Crystal record: TiNb4Mo5 (P4/mmm)

The starting structure is a calculated one from the Alexandria database (agm003638690).

Structure relaxed by r2SCAN in our DFT code. Also run on that structure: the hybrid HSE06 (our DFT code). Relaxed separately: PBEsol (our DFT code) and the machine-learned potential PET-OMAD-S.

Computing times, on virtual CPUs of a shared AMD EPYC server
Method | k-points | One run
r2SCAN (our DFT code) | 9×9×2 | 55 s on 1 CPU
r2SCAN (VASP) | 9×9×2 | not given
PBEsol (our DFT code) | 9×9×2 | 30 s on 1 CPU
r2SCAN+rVV10+SOC (our DFT code) | 9×9×2 | 61 s on 2 CPUs
HSE06 (our DFT code) | 9×9×2 | 58 s on 4 CPUs
HSEsol (our DFT code) | 9×9×2 | 84 s on 4 CPUs
PET-OMAD-S | n/a | under 1 s on 1 CPU
One run is the wall time to compute the 10-atom cell from scratch, at fixed geometry with those k-points, plus any analysis of its bands, orbitals and charges, which differs between methods.

HSE06 tends to make a metal's bands too wide and its moments too large, so a GGA is often nearer to measurement. The density of states is a broadened average over interpolated bands, and can be 20% or more from the value at the Fermi level itself.

data_TiNb4Mo5
_symmetry_space_group_name_H-M 'P4/mmm'
_symmetry_Int_Tables_number 123
_cell_length_a 3.21
_cell_length_b 3.21
_cell_length_c 16.006
_cell_angle_alpha 90
_cell_angle_beta 90
_cell_angle_gamma 90
loop_
_atom_site_label
_atom_site_fract_x
_atom_site_fract_y
_atom_site_fract_z
Ti1 0 0 0
Nb1 0 0 0.1977
Nb2 0 0 0.3994
Mo1 0.5 0.5 0.5
Mo2 0.5 0.5 0.0987
Mo3 0.5 0.5 0.2987

Formation energy (eV/atom): r2SCAN gives −0.105, PBEsol gives −0.109, PET-OMAD-S gives −0.094
Volume per atom (Å³): r2SCAN gives 16.49, PBEsol gives 16.10, PET-OMAD-S gives 16.10
Bulk modulus (GPa): PBEsol gives 222, PET-OMAD-S gives 191
Density of states at E_F (states/eV per atom): r2SCAN gives 0.83, HSE06 gives 0.74, PBEsol gives 0.82
Highest phonon at Γ (cm⁻¹): PBEsol gives 282, PET-OMAD-S gives 268

It has no band gap in r2SCAN. It has none in HSE06 or HSEsol either.

At 0 K, PBEsol finds no imaginary vibration at the zone centre.